Computed properties of InB3AsPSb2 (I212121)

InB3AsPSb2 was modelled from InGa3P2Sb2 (P-4m2; itself made from GaSb by substitution) by replacing 50% of the P by As in an ordered pattern, then replacing Ga by B.

VASP relaxed the cell in r2SCAN, with PBE PAW potentials (B, P, As, In_d, Sb), a 520 eV cutoff, Gaussian smearing of 0.1 eV. That geometry also served for the hybrid HSE06 (VASP). A copy was also relaxed with PBEsol (VASP).

Computing times, on virtual CPUs of a shared Intel Xeon server
Method | k-points | One run
r2SCAN (VASP) | 6×6×6 | 3.5 min on 8 CPUs
PBEsol (VASP) | 6×6×6 | 2.7 min on 4 CPUs
HSE06 (VASP) | 3×3×3 | 16 min on 16 CPUs
HSE12s (VASP) | 3×3×3 | 19 min on 16 CPUs
One run is the wall time to compute the 16-atom cell from scratch, at fixed geometry with those k-points, plus any analysis of its bands, orbitals and charges, which differs between methods.

Spin-orbit coupling is left out of the properties listed below, though the crystal holds Sb. The formation energy's elemental references include orthorhombic P. The density of states is a broadened average over interpolated bands, and can be 20% or more from the value at the Fermi level itself.

Band gap (eV): r2SCAN gives 0.10, HSE06 gives 0.59, PBEsol gives 0.00
Formation energy (eV/atom): r2SCAN gives 0.189, PBEsol gives 0.259
Volume per atom (Å³): r2SCAN gives 18.67, PBEsol gives 18.39
Density of states within 0.4 eV of E_F (states/eV per atom): PBEsol gives 0.11

The r2SCAN gap is so narrow that the bands may be crossed or inverted.

At 0 K, the machine-learned potential MACE-MPA-0 finds no imaginary vibration in a supercell of 64 atoms. In r2SCAN it is unstable against its elements.

The crystal is orthorhombic (I212121). Its primitive cell in POSCAR format:
InB3AsPSb2
1.0
-3.7013 3.7013 0
-3.7012 -3.7012 0
3.7013 -0.0001 10.9009
As P B In Sb
2 2 6 2 4
Direct
0.4212 0.9212 0.3423
0.0788 0.0788 0.6577
0.9198 0.4198 0.3397
0.5802 0.5802 0.6603
0.3907 0.3875 0.7573
0.8666 0.8698 0.7573
0.0045 0.5 0
0.4955 0 0
0.1093 0.1302 0.2427
0.6334 0.6125 0.2427
0.25 0.737 0.5
0.75 0.263 0.5
0.6903 0.1903 0.8806
0.1889 0.6889 0.8779
0.8097 0.8097 0.1194
0.3111 0.3111 0.1221